Orthorhombic Al8P7As from first principles

The starting structure is that of AlP (F-43m), with 1/8 of the P replaced by As in one ordered arrangement.

How was it computed?
We optimised the atoms and lattice with plane-wave PBE in VASP, keeping the symmetry. We then ran the hybrid PBE0@PBE (GPAW) on the result. For comparison we relaxed it with the machine-learned potential MACE-MPA-0.

Computing times, on virtual CPUs of a shared server
Method | k-points | One run
PBE (VASP) | 6×3×2 | not given
r2SCAN (GPAW) | 6×3×2 | 7 min on 2 CPUs
PBE0@PBE (GPAW) | 3×2×1 | 94 s on 2 CPUs
MACE-MPA-0 | n/a | under 1 s on 1 CPU
One run is the wall time to compute the 16-atom cell from scratch, at fixed geometry with those k-points, plus any analysis of its bands, orbitals and charges, which differs between methods.

The PBE0@PBE k-mesh misses a band edge, which was reached by a step of 0.67 eV along the PBE bands. The formation energy's elemental references include orthorhombic P.

Where are the atoms?
data_Al8P7As
_symmetry_space_group_name_H-M 'Pmm2'
_symmetry_Int_Tables_number 25
_cell_length_a 3.914
_cell_length_b 7.83
_cell_length_c 11.055
_cell_angle_alpha 90
_cell_angle_beta 90
_cell_angle_gamma 90
loop_
_atom_site_label
_atom_site_fract_x
_atom_site_fract_y
_atom_site_fract_z
Al1 0 0.244 0.9965
Al2 0.5 0.5 0.2571
Al3 0.5 0 0.25
Al4 0 0.2491 0.5012
Al5 0.5 0 0.748
Al6 0.5 0.5 0.7496
P1 0 0 0.1252
P2 0.5 0.2477 0.3774
P3 0 0 0.625
P4 0 0.5 0.625
P5 0.5 0.2483 0.8726
As1 0 0.5 0.1247

What does the calculation predict?
Band gap (eV): PBE gives 1.47, PBE0@PBE gives 2.87
Formation energy (eV/atom): PBE gives −0.609, MACE-MPA-0 gives −0.615
Volume per atom (Å³): PBE gives 21.17, MACE-MPA-0 gives 20.97
Bulk modulus (GPa): MACE-MPA-0 gives 96

In PBE the gap is indirect; the valence edge is mainly P p and As p. The tight-binding model GFN1-xTB disagrees on the bulk modulus, giving 69 GPa.

What is known of its stability?
At 0 K, PBE finds no imaginary vibration at the zone centre.